Relaxed structures: HgMg7S6Se2

In HgMg7S6Se2, every Hg atom was replaced by Cd or Pb. Each began in the structure of HgMg7S6Se2, and the atoms and the lattice relaxed within its symmetry.

HgMg7S6Se2 (P3m1), relaxed in r2SCANh (VASP):
{"group": "P3m1", "cell": {"a": 4.066, "c": 26.561}, "sites": [["Hg", "1b", "1/3", "2/3", 0.3731], ["Mg", "1a", 0, 0, 0.0027], ["Mg", "1a", 0, 0, 0.4965], ["Mg", "1b", "1/3", "2/3", 0.1237], ["Mg", "1b", "1/3", "2/3", 0.7498], ["Mg", "1c", "2/3", "1/3", 0.2444], ["Mg", "1c", "2/3", "1/3", 0.6286], ["Mg", "1c", "2/3", "1/3", 0.8815], ["S", "1a", 0, 0, 0.0947], ["S", "1b", "1/3", "2/3", 0.2157], ["S", "1b", "1/3", "2/3", 0.4691], ["S", "1c", "2/3", "1/3", 0.3364], ["S", "1c", "2/3", "1/3", 0.7207], ["S", "1c", "2/3", "1/3", 0.9737], ["Se", "1a", 0, 0, 0.5932], ["Se", "1b", "1/3", "2/3", 0.8464]]}

HgMg7S6Se2 (P3m1), relaxed in HSE06 (VASP):
{"group": "P3m1", "cell": {"a": 4.077, "c": 26.602}, "sites": [["Hg", "1b", "1/3", "2/3", 0.373], ["Mg", "1a", 0, 0, 0.0025], ["Mg", "1a", 0, 0, 0.4965], ["Mg", "1b", "1/3", "2/3", 0.1237], ["Mg", "1b", "1/3", "2/3", 0.7497], ["Mg", "1c", "2/3", "1/3", 0.2446], ["Mg", "1c", "2/3", "1/3", 0.6287], ["Mg", "1c", "2/3", "1/3", 0.8814], ["S", "1a", 0, 0, 0.0946], ["S", "1b", "1/3", "2/3", 0.2157], ["S", "1b", "1/3", "2/3", 0.469], ["S", "1c", "2/3", "1/3", 0.3368], ["S", "1c", "2/3", "1/3", 0.7208], ["S", "1c", "2/3", "1/3", 0.9736], ["Se", "1a", 0, 0, 0.5933], ["Se", "1b", "1/3", "2/3", 0.8463]]}

CdMg7S6Se2 (P3m1), relaxed in PBEsol (VASP):
{"group": "P3m1", "cell": {"a": 4.062, "c": 26.513}, "sites": [["Cd", "1b", "1/3", "2/3", 0.3719], ["Mg", "1a", 0, 0, 0.0031], ["Mg", "1a", 0, 0, 0.4953], ["Mg", "1b", "1/3", "2/3", 0.1245], ["Mg", "1b", "1/3", "2/3", 0.7494], ["Mg", "1c", "2/3", "1/3", 0.2457], ["Mg", "1c", "2/3", "1/3", 0.6282], ["Mg", "1c", "2/3", "1/3", 0.8818], ["S", "1a", 0, 0, 0.0954], ["S", "1b", "1/3", "2/3", 0.2168], ["S", "1b", "1/3", "2/3", 0.4672], ["S", "1c", "2/3", "1/3", 0.3379], ["S", "1c", "2/3", "1/3", 0.7205], ["S", "1c", "2/3", "1/3", 0.9741], ["Se", "1a", 0, 0, 0.5923], ["Se", "1b", "1/3", "2/3", 0.8462]]}

CdMg7S6Se2 (P3m1), relaxed in r2SCANh (VASP):
{"group": "P3m1", "cell": {"a": 4.062, "c": 26.544}, "sites": [["Cd", "1b", "1/3", "2/3", 0.3722], ["Mg", "1a", 0, 0, 0.0029], ["Mg", "1a", 0, 0, 0.4963], ["Mg", "1b", "1/3", "2/3", 0.1242], ["Mg", "1b", "1/3", "2/3", 0.7497], ["Mg", "1c", "2/3", "1/3", 0.2453], ["Mg", "1c", "2/3", "1/3", 0.6284], ["Mg", "1c", "2/3", "1/3", 0.8815], ["S", "1a", 0, 0, 0.095], ["S", "1b", "1/3", "2/3", 0.2163], ["S", "1b", "1/3", "2/3", 0.468], ["S", "1c", "2/3", "1/3", 0.3372], ["S", "1c", "2/3", "1/3", 0.7205], ["S", "1c", "2/3", "1/3", 0.9737], ["Se", "1a", 0, 0, 0.5929], ["Se", "1b", "1/3", "2/3", 0.8463]]}

PbMg7S6Se2 (P3m1), unstable to distortion according to a learned potential, relaxed in r2SCANh (VASP):
{"group": "P3m1", "cell": {"a": 4.072, "c": 27.501}, "sites": [["Mg", "1a", 0, 0, 0.5112], ["Mg", "1a", 0, 0, 0.998], ["Mg", "1b", "1/3", "2/3", 0.1146], ["Mg", "1b", "1/3", "2/3", 0.7548], ["Mg", "1c", "2/3", "1/3", 0.2309], ["Mg", "1c", "2/3", "1/3", 0.6384], ["Mg", "1c", "2/3", "1/3", 0.8816], ["Pb", "1b", "1/3", "2/3", 0.3731], ["S", "1a", 0, 0, 0.0875], ["S", "1b", "1/3", "2/3", 0.2041], ["S", "1b", "1/3", "2/3", 0.483], ["S", "1c", "2/3", "1/3", 0.3204], ["S", "1c", "2/3", "1/3", 0.7279], ["S", "1c", "2/3", "1/3", 0.9711], ["Se", "1a", 0, 0, 0.6051], ["Se", "1b", "1/3", "2/3", 0.8486]]}
